Relaxed structures: Al5GaP6

Biaxial strain was applied to Al5GaP6 in the (0001) plane. Positive strain is tensile. The atoms and the rest of the lattice relaxed, so that the only stress is the imposed one.

Al5GaP6 (P31m), -1.6% biaxial strain in the (0001) plane, relaxed in PBE:
{"group": "P31m", "cell": {"a": 6.624, "c": 6.435}, "sites": [["Al", "2b", "1/3", "2/3", 0.4986], ["Al", "3c", 0, 0.3335, 0.9988], ["Ga", "1a", 0, 0, 0.4977], ["P", "1a", 0, 0, 0.1262], ["P", "2b", "1/3", "2/3", 0.1278], ["P", "3c", 0, 0.3337, 0.6277]]}

Al5GaP6 (P31m), -0.8% biaxial strain in the (0001) plane, relaxed in PBE:
{"group": "P31m", "cell": {"a": 6.678, "c": 6.41}, "sites": [["Al", "2b", "1/3", "2/3", 0.5005], ["Al", "3c", 0, 0.6665, 0.0003], ["Ga", "1a", 0, 0, 0.5015], ["P", "1a", 0, 0, 0.8748], ["P", "2b", "1/3", "2/3", 0.8732], ["P", "3c", 0, 0.6663, 0.3732]]}

Al5GaP6 (P31m), +0.8% biaxial strain in the (0001) plane, relaxed in PBE:
{"group": "P31m", "cell": {"a": 6.786, "c": 6.362}, "sites": [["Al", "2b", "1/3", "2/3", 0.4987], ["Al", "3c", 0, 0.3335, 0.9985], ["Ga", "1a", 0, 0, 0.5], ["P", "1a", 0, 0, 0.8769], ["P", "2b", "1/3", "2/3", 0.8749], ["P", "3c", 0, 0.3337, 0.3748]]}

Al5GaP6 (P31m), +1.6% biaxial strain in the (0001) plane, relaxed in PBE:
{"group": "P31m", "cell": {"a": 6.84, "c": 6.34}, "sites": [["Al", "2b", "1/3", "2/3", 0.4979], ["Al", "3c", 0, 0.6664, 0.9977], ["Ga", "1a", 0, 0, 0.4993], ["P", "1a", 0, 0, 0.8778], ["P", "2b", "1/3", "2/3", 0.8757], ["P", "3c", 0, 0.6662, 0.3755]]}

Al5GaP6 (P31m), +1.6% biaxial strain in the (0001) plane, other dimensions held, relaxed in PBE:
{"group": "P31m", "cell": {"a": 6.84, "c": 6.386}, "sites": [["Al", "2b", "1/3", "2/3", 0.4985], ["Al", "3c", 0, 0.6664, 0.9982], ["Ga", "1a", 0, 0, 0.4997], ["P", "1a", 0, 0, 0.8772], ["P", "2b", "1/3", "2/3", 0.8752], ["P", "3c", 0, 0.6661, 0.375]]}
